MoTlOF2 (Imma)

MoTlOF2 was modelled from MoInOF2 (P4/mmm) by replacing In by Tl, then rearranging the O and F atoms into a pattern of space group C2/m.

Method
VASP relaxed the cell in PBEsol, with PBE PAW potentials (O, F, Mo_sv, Tl_d), a 520 eV cutoff, Gaussian smearing of 0.1 eV. A copy was also relaxed with the machine-learned potential PET-OMat-S.

Computing times, on virtual CPUs of a shared Intel Xeon server
Method | k-points | One run
PBEsol (VASP) | 7×7×7 | not given
r2SCAN (GPAW) | 7×7×7 | 8.9 min on 8 CPUs
TM (VASP) | 7×7×7 | not given
HSEsol (VASP) | 4×4×4 | not given
RPA@r2SCAN (VASP) | n/a | not given
PET-OMat-S | n/a | under 1 s on 1 CPU
PBEsol+DMFT (w2dynamics) | 8×8×8 | not given
One run is the wall time to compute the 10-atom cell from scratch, at fixed geometry with those k-points, plus any analysis of its bands, orbitals and charges, which differs between methods. The RPA's time for a cell covers about twenty starts of its program, on the primitive cell and several k-meshes, which count as one run. DMFT's k-points and times are for primitive cells, which can have fewer atoms, and one run covers its bands and all the iterations of its loop.

A machine-learned potential finds that this structure, once disturbed, distorts and gains at least 9 meV per atom. The density of states is a broadened average over interpolated bands, and can be 20% or more from the value at the Fermi level itself.

Structure
The crystal is orthorhombic (Imma). Its primitive cell in fractional coordinates:
a, b, c = 5.72, 5.967, 5.967 Å; α, β, γ = 94.68°, 61.36°, 61.36°
O 0.5 0 0.5
O 0 0.5 0
F 0.5 0.5 0
F 0 0 0.5
F 0.5 0 0
F 0.5 0.5 0.5
Mo 0.4623 0.25 0.75
Mo 0.5377 0.75 0.25
Tl 0 0 0
Tl 0 0.5 0.5

Properties
Method | Formation energy (eV/atom) | Volume per atom (Å³) | Bulk modulus (GPa) | Density of states within 0.4 eV of E_F (states/eV per atom)
PBEsol | −1.646 | 14.35 | n/a | 0.46
PET-OMat-S | n/a | 15.96 | 88 | n/a

It has no band gap in PBEsol, and the states at the Fermi level are mainly Mo d. The hybrid HSE06 in the program VASP has no result, as it failed a test of convergence. Dynamical mean-field theory (PBEsol+DMFT in w2dynamics; U = 3.7 eV and J = 0.53 eV on Mo d; a static U of 12 eV on F p and 8 eV on O p) describes the paramagnet at 600 K. Such results depend on U and J, and some true Mott insulators stay metals. The paramagnet is a Fermi liquid. It has a mass enhancement of 2.1 and unscreened d moments of up to 0.9 μB.

Stability
At 0 K, PET-OMat-S finds it unstable, with imaginary vibration at the zone centre (down to 148i cm⁻¹). The RPA's numerical error is about 5 meV per atom in a crystal with a clear gap and 15 in one without, or at times three times that, so it doesn't resolve smaller differences. In RPA@r2SCAN (VASP), at the PBEsol geometry and so with some strain energy, this crystal's formation energy from the elements is −1.698 eV/atom, and another ordering, of space group Imma, lies within 1 meV/atom of this one.